Crystal record: CoNi4Al5 (C2/m)

The starting structure is that of NiAl (Pm-3m), with 1/5 of the Ni replaced by Co in one ordered arrangement.

The geometry is from r2SCAN (our DFT code, 500 eV cutoff) under symmetry constraints. Single-point runs followed with the hybrid HSE06 (our DFT code). Values from PBEsol (our DFT code) follow a separate relaxation.

Computing times, on virtual CPUs of a shared AMD EPYC server
Method | k-points | One run
r2SCAN (our DFT code) | 9×9×7 | 1.9 min on 1 CPU
r2SCAN (VASP) | 9×9×7 | not given
PBEsol (our DFT code) | 9×9×7 | 73 s on 1 CPU
SCAN+rVV10 (VASP) | 9×9×7 | not given
r2SCAN+rVV10 (our DFT code) | 9×9×7 | 60 s on 1 CPU
HSEsol (our DFT code) | 9×9×7 | 2.6 min on 8 CPUs
HSE06 (our DFT code) | 9×9×7 | 77 s on 8 CPUs
One run is the wall time to compute the 10-atom cell from scratch, at fixed geometry with those k-points, plus any analysis of its bands, orbitals and charges, which differs between methods.

The properties listed below are for a state with no moment on Co or Ni. HSE06 tends to make a metal's bands too wide and its moments too large, so a GGA is often nearer to measurement. The density of states is a broadened average over interpolated bands, and can be 20% or more from the value at the Fermi level itself.

The crystal is monoclinic (C2/m). Its primitive cell in fractional coordinates:
a, b, c = 6.409, 6.409, 4.945 Å; α, β, γ = 105.21°, 105.21°, 36.65°
Al 0.4007 0.4007 0.601
Al 0.8003 0.8003 0.2026
Al 0.1997 0.1997 0.7974
Al 0.5993 0.5993 0.399
Al 0 0 0
Co 0 0 0.5
Ni 0.6009 0.6009 0.8938
Ni 0.3991 0.3991 0.1062
Ni 0.8032 0.8032 0.7028
Ni 0.1968 0.1968 0.2972

Property | Method and value
Formation energy (eV/atom) | r2SCAN gives −0.637, PBEsol gives −0.653
Volume per atom (Å³) | r2SCAN gives 11.65, PBEsol gives 11.64
Bulk modulus (GPa) | PBEsol gives 177
Density of states at E_F (states/eV per atom) | r2SCAN gives 0.47, HSE06 gives 0.32, PBEsol gives 0.49
Shear modulus (GPa) | PBEsol gives 84
Debye temperature from elasticity (K) | PBEsol gives 545

It has no band gap in r2SCAN, and the states at the Fermi level are mainly Ni d and Co d. It has none in HSEsol or HSE06 either. The force field MEAM disagrees on the shear modulus, giving 50 GPa.

At 0 K, PBEsol finds no imaginary vibration at the zone centre.